Relaxed structures: Au6CuSn12

Films of Au6CuSn12 were cut with (0001), (11-20) or (10-11) faces. Each has the bulk's composition, and bare surfaces. Indices refer to the conventional cell of the ordered crystal (R-3). The in-plane lattice was held at the bulk's, and all atoms relaxed.

Au6CuSn12 (R-3), relaxed in PBEsol:
{"group": "R-3", "cell": {"a": 12.065, "c": 11.361}, "sites": [["Au", "18f", 0.0519, 0.2574, 0.6545], ["Cu", "3a", 0, 0, 0], ["Sn", "18f", 0.0419, 0.2263, 0.4042], ["Sn", "18f", 0.0473, 0.2133, 0.8952]]}

Au6CuSn12 (R-3), relaxed in r2SCAN+rVV10:
{"group": "R-3", "cell": {"a": 12.057, "c": 11.376}, "sites": [["Au", "18f", 0.052, 0.2571, 0.6544], ["Cu", "3a", 0, 0, 0], ["Sn", "18f", 0.042, 0.2266, 0.4044], ["Sn", "18f", 0.047, 0.2133, 0.895]]}

The (0001) surface of Au6CuSn12 (R-3), 7.6 Å film, relaxed in r2SCAN:
38
Lattice="12.1284 0 0 -6.0642 10.5035 0 0 0 19.1456" pbc="T T F"
Sn 4.269 1.595 6.506
Sn 8.612 2.899 6.506
Sn 5.311 6.009 6.506
Sn 0.846 4.734 7.091
Sn -2.387 7.403 7.091
Sn 1.541 8.869 7.091
Cu 6.064 3.501 7.289
Au 9.252 0.445 7.896
Au 1.823 2.268 7.896
Au -1.83 4.842 7.855
Au 2.786 6.498 7.855
Au 7.117 7.79 7.896
Au -0.956 9.668 7.855
Sn -0.869 2.258 8.308
Sn 4.544 8.622 8.308
Sn -3.674 10.127 8.308
Sn 6.718 1.363 8.613
Sn 3.886 4.004 8.613
Sn 7.589 5.136 8.613
Sn -1.524 5.367 10.533
Sn 2.178 6.5 10.533
Sn -0.654 9.14 10.533
Sn 9.739 0.376 10.837
Sn 1.521 1.882 10.837
Sn 6.933 8.246 10.837
Au 7.02 0.836 11.29
Au -1.053 2.713 11.25
Au 3.278 4.006 11.29
Au 7.895 5.662 11.29
Au 4.241 8.235 11.25
Au -3.188 10.059 11.25
Cu 0 7.002 11.857
Sn 4.523 1.634 12.054
Sn 8.452 3.1 12.054
Sn 5.218 5.769 12.054
Sn 0.753 4.495 12.64
Sn -2.548 7.604 12.64
Sn 1.795 8.908 12.64

The (0001) surface of Au6CuSn12 (R-3), 7.6 Å film, relaxed in PBEsol:
38
Lattice="12.0649 0 0 -6.0324 10.4485 0 0 0 19.1456" pbc="T T F"
Sn 4.242 1.608 6.528
Sn 8.552 2.87 6.528
Sn 5.304 5.971 6.528
Sn 0.84 4.729 7.121
Sn -2.357 7.356 7.121
Sn 1.517 8.812 7.121
Cu 6.032 3.483 7.279
Au -1.833 4.793 7.824
Au 2.798 6.465 7.824
Au -0.965 9.64 7.824
Au 9.179 0.444 7.909
Au 1.828 2.278 7.909
Au 7.091 7.727 7.909
Sn -0.864 2.23 8.337
Sn 4.533 8.585 8.337
Sn -3.669 10.081 8.337
Sn 6.66 1.377 8.665
Sn 3.895 3.992 8.665
Sn 7.542 5.079 8.665
Sn -1.509 5.369 10.481
Sn 2.137 6.457 10.481
Sn -0.628 9.071 10.481
Sn 9.701 0.367 10.808
Sn 1.5 1.863 10.808
Sn 6.896 8.218 10.808
Au -1.058 2.722 11.236
Au 4.205 8.171 11.236
Au -3.146 10.004 11.236
Au 6.998 0.809 11.322
Au 3.234 3.984 11.322
Au 7.865 5.656 11.322
Cu 0 6.966 11.866
Sn 4.516 1.637 12.025
Sn 8.39 3.092 12.025
Sn 5.192 5.719 12.025
Sn 0.729 4.477 12.618
Sn -2.519 7.579 12.618
Sn 1.791 8.841 12.618

The (0001) surface of Au6CuSn12 (R-3), 7.6 Å film, relaxed in r2SCAN+rVV10:
38
Lattice="12.0568 0 0 -6.0284 10.4415 0 0 0 19.1456" pbc="T T F"
Sn 4.241 1.587 6.506
Sn 8.562 2.879 6.506
Sn 5.283 5.976 6.506
Sn 0.841 4.712 7.093
Sn -2.368 7.357 7.093
Sn 1.527 8.814 7.093
Cu 6.028 3.48 7.274
Au 9.188 0.444 7.906
Au 1.819 2.262 7.906
Au -1.822 4.807 7.857
Au 2.776 6.46 7.857
Au 7.078 7.735 7.906
Au -0.954 9.616 7.857
Sn -0.862 2.239 8.323
Sn 4.521 8.576 8.323
Sn -3.659 10.069 8.323
Sn 6.669 1.37 8.629
Sn 3.881 3.981 8.629
Sn 7.536 5.09 8.629
Sn -1.507 5.352 10.517
Sn 2.148 6.46 10.517
Sn -0.64 9.071 10.517
Sn 9.687 0.373 10.823
Sn 1.508 1.866 10.823
Sn 6.891 8.203 10.823
Au -1.05 2.706 11.24
Au 4.21 8.18 11.24
Au -3.16 9.997 11.24
Au 6.982 0.826 11.289
Au 3.252 3.982 11.289
Au 7.851 5.634 11.289
Cu 0 6.961 11.871
Sn 4.502 1.628 12.053
Sn 8.397 3.085 12.053
Sn 5.187 5.729 12.053
Sn 0.746 4.466 12.639
Sn -2.534 7.563 12.639
Sn 1.788 8.854 12.639

The (11-20) surface of Au6CuSn12 (R-3), 12.1 Å film, relaxed in r2SCAN:
38
Lattice="7.9721 0.0178 0 -2.5297 10.0361 0 0 0 24.6411" pbc="T T F"
Sn 4.422 1.296 7.191
Sn 0.065 3.424 7.487
Sn 3.922 8.141 7.466
Sn -0.941 7.079 7.661
Au 7.016 0.96 7.838
Au 1.28 8.716 7.991
Sn 4.327 5.259 8.316
Au 2.693 3.07 8.372
Sn 1.634 0.283 8.526
Cu -1.186 5.017 9.22
Sn 1.343 5.043 9.938
Au 2.971 7.302 10.099
Sn 4.087 9.89 10.314
Sn 5.719 6.937 10.768
Sn 2.885 1.88 10.883
Au -1.277 9.542 11.273
Sn 6.583 3.724 11.459
Sn 1.349 8.889 11.859
Au 5.321 1.349 12.218
Au 1.386 3.686 12.423
Sn 2.828 6.183 12.782
Sn 0.125 1.312 13.182
Au 5.454 5.53 13.369
Sn 3.822 3.155 13.758
Sn -1.541 8.135 13.873
Sn 0.091 5.182 14.327
Au 1.206 7.77 14.542
Sn 2.834 10.029 14.703
Cu 7.893 0.018 15.421
Sn 5.073 4.752 16.115
Au 4.015 1.966 16.269
Sn -0.15 9.813 16.325
Au 2.897 6.356 16.65
Au -0.308 4.076 16.803
Sn 5.118 7.993 16.98
Sn 6.643 1.612 17.154
Sn 0.256 6.931 17.175
Sn 2.285 3.74 17.451

The (11-20) surface of Au6CuSn12 (R-3), 12.1 Å film, relaxed in PBEsol:
38
Lattice="7.929 0.0152 0 -2.5191 9.9786 0 0 0 24.6411" pbc="T T F"
Sn 4.367 1.298 7.343
Sn 0.002 3.431 7.531
Sn 3.969 8.114 7.497
Au 6.975 0.948 7.78
Sn -0.851 7.046 7.789
Au 1.334 8.686 8.204
Sn 4.285 5.245 8.339
Au 2.61 3.101 8.378
Sn 1.584 0.254 8.538
Cu -1.229 4.969 9.279
Sn 1.31 5.062 9.958
Au 2.963 7.278 10.115
Sn 4.041 9.887 10.297
Sn 5.661 6.906 10.806
Sn 2.887 1.88 10.861
Au -1.284 9.501 11.26
Sn 6.536 3.68 11.489
Sn 1.322 8.83 11.845
Au 5.277 1.328 12.246
Au 1.393 3.677 12.395
Sn 2.828 6.153 12.796
Sn 0.133 1.325 13.153
Au 5.435 5.482 13.381
Sn 3.783 3.124 13.78
Sn -1.511 8.077 13.835
Sn 0.11 5.096 14.344
Au 1.187 7.705 14.527
Sn 2.841 9.921 14.683
Cu 7.898 0.036 15.362
Sn 5.085 4.751 16.103
Au 4.06 1.904 16.264
Sn -0.135 9.738 16.303
Au 2.817 6.297 16.437
Au -0.305 4.057 16.862
Sn 5.002 7.937 16.852
Sn 6.667 1.573 17.111
Sn 0.181 6.869 17.145
Sn 2.302 3.706 17.298

The (11-20) surface of Au6CuSn12 (R-3), 12.1 Å film, relaxed in r2SCAN+rVV10:
38
Lattice="7.9275 0.0221 0 -2.5099 9.9857 0 0 0 24.6411" pbc="T T F"
Sn 4.397 1.297 7.227
Sn 0.057 3.429 7.498
Sn 3.941 8.112 7.469
Sn -0.894 7.054 7.69
Au 6.984 0.97 7.858
Au 1.315 8.679 8.089
Sn 4.304 5.242 8.33
Au 2.669 3.07 8.389
Sn 1.629 0.28 8.55
Cu -1.182 4.997 9.239
Sn 1.337 5.035 9.952
Au 2.968 7.277 10.105
Sn 4.068 9.858 10.324
Sn 5.696 6.911 10.783
Sn 2.879 1.88 10.883
Au -1.265 9.503 11.286
Sn 6.541 3.695 11.449
Sn 1.344 8.84 11.861
Au 5.29 1.342 12.229
Au 1.382 3.673 12.412
Sn 2.818 6.16 12.78
Sn 0.131 1.32 13.192
Au 5.428 5.498 13.356
Sn 3.793 3.135 13.758
Sn -1.534 8.09 13.859
Sn 0.095 5.143 14.317
Au 1.194 7.724 14.536
Sn 2.826 9.965 14.689
Cu 5.344 10.004 15.403
Sn 5.044 4.735 16.091
Au 4.003 1.945 16.252
Sn -0.142 9.758 16.311
Au 2.848 6.321 16.552
Au -0.311 4.045 16.783
Sn 5.056 7.947 16.951
Sn 6.615 1.586 17.143
Sn 0.221 6.889 17.172
Sn 2.276 3.718 17.414

The (10-11) surface of Au6CuSn12 (R-3), 7.7 Å film, relaxed in r2SCAN:
19
Lattice="7.9721 0.0113 0 -1.2648 7.8711 0 0 0 19.845" pbc="T T F"
Sn 6.986 5.339 6.737
Sn 4.847 1.542 7.051
Sn 1.753 0.64 7.409
Au 5.744 7.699 7.357
Au 1.391 5.999 8.051
Sn 4.043 5.871 8.476
Au 5.628 3.662 8.709
Sn 0.394 3.785 9.24
Sn 6.735 1.04 9.822
Cu 1.278 1.502 9.923
Sn 3.794 1.975 10.023
Sn 0.898 7.09 10.605
Au 3.635 7.224 11.136
Sn 5.22 5.016 11.369
Au -0.099 4.876 11.794
Sn 0.803 2.364 12.436
Au 3.52 3.188 12.488
Sn 5.681 1.473 12.794
Sn 2.277 5.548 13.108

The (10-11) surface of Au6CuSn12 (R-3), 7.7 Å film, relaxed in PBEsol:
19
Lattice="7.929 0.0097 0 -1.2595 7.8284 0 0 0 19.845" pbc="T T F"
Sn 6.944 5.307 6.772
Sn 4.827 1.522 7.064
Sn 1.757 0.664 7.425
Au 5.743 7.683 7.356
Au 1.396 5.983 8.043
Sn 4.033 5.873 8.492
Au 5.603 3.641 8.712
Sn 0.411 3.782 9.251
Sn 6.699 1.03 9.825
Cu 1.271 1.494 9.923
Sn 3.771 1.967 10.02
Sn 0.871 7.034 10.594
Au 3.609 7.184 11.133
Sn 5.179 4.952 11.353
Au -0.114 4.833 11.802
Sn 0.785 2.323 12.42
Au 3.468 3.143 12.489
Sn 5.644 1.475 12.781
Sn 2.267 5.518 13.073

The (10-11) surface of Au6CuSn12 (R-3), 7.7 Å film, relaxed in r2SCAN+rVV10:
19
Lattice="7.9275 0.0141 0 -1.255 7.8275 0 0 0 19.845" pbc="T T F"
Sn 6.939 5.298 6.746
Sn 4.828 1.557 7.05
Sn 1.75 0.671 7.402
Au 5.729 7.673 7.366
Au 1.382 5.988 8.047
Sn 4.025 5.85 8.471
Au 5.602 3.648 8.739
Sn 0.409 3.776 9.239
Sn 6.701 1.039 9.827
Cu 1.272 1.494 9.923
Sn 3.77 1.964 10.018
Sn 0.879 7.04 10.606
Au 3.614 7.182 11.106
Sn 5.19 4.98 11.374
Au -0.094 4.828 11.798
Sn 0.793 2.317 12.443
Au 3.486 3.157 12.479
Sn 5.643 1.446 12.795
Sn 2.276 5.532 13.099
